Relaxed structures: CoCu

In CoCu, every Co atom was replaced by Al, Ni, Rh or Ir. Each began in the structure of CoCu, and the atoms and the lattice relaxed within its symmetry.

CoCu (Cmmm), spin-polarized, unstable to distortion according to a learned potential, relaxed in PBE (GPAW):
{"group": "Cmmm", "cell": {"a": 2.615, "b": 4.149, "c": 4.286}, "sites": [["Co", "2c", 0, 0.5, 0.5], ["Cu", "2a", 0, 0, 0]]}

CoCu (Cmmm), spin-polarized, unstable to distortion according to a learned potential, relaxed in TPSS (VASP):
{"group": "Cmmm", "cell": {"a": 2.589, "b": 4.097, "c": 4.227}, "sites": [["Co", "2c", 0, 0.5, 0.5], ["Cu", "2a", 0, 0, 0]]}

AlCu (Cmmm), unstable to distortion according to a learned potential, relaxed in PBE (GPAW):
{"group": "Cmmm", "cell": {"a": 2.865, "b": 4.653, "c": 4.188}, "sites": [["Al", "2c", 0, 0.5, 0.5], ["Cu", "2a", 0, 0, 0]]}

AlCu (Cmmm), unstable to distortion according to a learned potential, relaxed in PBEsol (VASP):
{"group": "Cmmm", "cell": {"a": 2.853, "b": 4.569, "c": 4.118}, "sites": [["Al", "2c", 0, 0.5, 0.5], ["Cu", "2a", 0, 0, 0]]}

IrCu (Cmmm), unstable to distortion according to a learned potential, relaxed in TPSS (VASP):
{"group": "Cmmm", "cell": {"a": 2.689, "b": 4.547, "c": 4.401}, "sites": [["Cu", "2a", 0, 0, 0], ["Ir", "2c", 0, 0.5, 0.5]]}

AlCu (Cmmm), held on the lattice of CoCu, relaxed in PBE (GPAW):
{"group": "Cmmm", "cell": {"a": 2.615, "b": 4.149, "c": 4.286}, "sites": [["Al", "2c", 0, 0.5, 0.5], ["Cu", "2a", 0, 0, 0]]}

AlCu (Cmmm), held on the lattice of CoCu, relaxed in PBEsol (VASP):
{"group": "Cmmm", "cell": {"a": 2.584, "b": 4.05, "c": 4.186}, "sites": [["Al", "2c", 0, 0.5, 0.5], ["Cu", "2a", 0, 0, 0]]}
